Crystal record: Ga2V2O7 (C2/m)

The starting structure is a calculated one from the Alexandria database (agm005570638).

Structure relaxed by r2SCAN in our DFT code. Also run on that structure: the hybrid HSE06 (VASP). Relaxed separately: PBEsol (our DFT code).

Computing times, on virtual CPUs of a shared AMD EPYC server
Method | k-points | One run
r2SCAN (our DFT code) | 5×5×5 | 64 s on 1 CPU
r2SCAN (VASP) | 5×5×5 | not given
PBEsol (our DFT code) | 5×5×5 | 48 s on 1 CPU
r2SCAN+rVV10 (our DFT code) | 5×5×5 | 42 s on 1 CPU
MGGAC (VASP) | 5×5×5 | not given
HISS (our DFT code) | 3×3×3 | 98 s on 1 CPU
HSE06 (VASP) | 3×3×3 | not given
HSE06 (our DFT code) | 3×3×3 | 72 s on 1 CPU
PBEsol+DMFT (w2dynamics) | 8×8×8 | not given
One run is the wall time to compute the 11-atom cell from scratch, at fixed geometry with those k-points, plus any analysis of its bands, orbitals and charges, which differs between methods. DMFT's k-points and times are for primitive cells, which can have fewer atoms, and one run covers its bands and all the iterations of its loop.

Bulk Ga2V2O7 was computed with parallel spins. At its relaxed geometry under PBEsol, one antiparallel start ends within 15 meV per magnetic atom, so the true order is left open.

The crystal is monoclinic (C2/m). Its primitive cell in POSCAR format:
Ga2V2O7
1.0
3.0177 -4.2403 0.0996
3.0177 4.2403 0.0996
-1.0883 0 4.9237
O V Ga
7 2 2
Direct
0.5 0.5 0.5
0.0693 0.0693 0.258
0.9307 0.9307 0.742
0.9048 0.5484 0.1986
0.0952 0.4516 0.8014
0.4516 0.0952 0.8014
0.5484 0.9048 0.1986
0.7545 0.7545 0.3934
0.2455 0.2455 0.6066
0.8144 0.1856 0
0.1856 0.8144 0

V has 5 O at 1.72 to 2.13 Å; Ga has 6 O at 1.92 to 2.08 Å.

At 0 K, PBEsol finds no imaginary vibration at the zone centre.

Property | r2SCAN | HSE06 | PBEsol
Band gap (eV) | 0.34 | 1.01 | 0.13
Formation energy (eV/atom) | −2.318 | n/a | −2.142
Spin moment per atom (μB) | 0.18 | 0.18 | 0.18
Volume per atom (Å³) | 11.54 | n/a | 11.54
Bulk modulus (GPa) | n/a | n/a | 159
Harmonic-mean electron mass (m_e) | 0.858 | n/a | n/a

In r2SCAN the valence edge is mainly V d; the conduction edge is mainly V d and O p. The hybrid HISS in our DFT code disagrees on the band gap, giving 1.31 eV. Dynamical mean-field theory (PBEsol+DMFT in w2dynamics; U = 5.8 eV and J = 0.64 eV on V d; a static U of 8 eV on O p) describes the paramagnet at 600 K. Such results depend on U and J, and some true Mott insulators stay metals. The paramagnet is a metal whose quasiparticles are damped, so its mass enhancement is rough. It has a mass enhancement of 2.3 and unscreened d moments of up to 0.7 μB.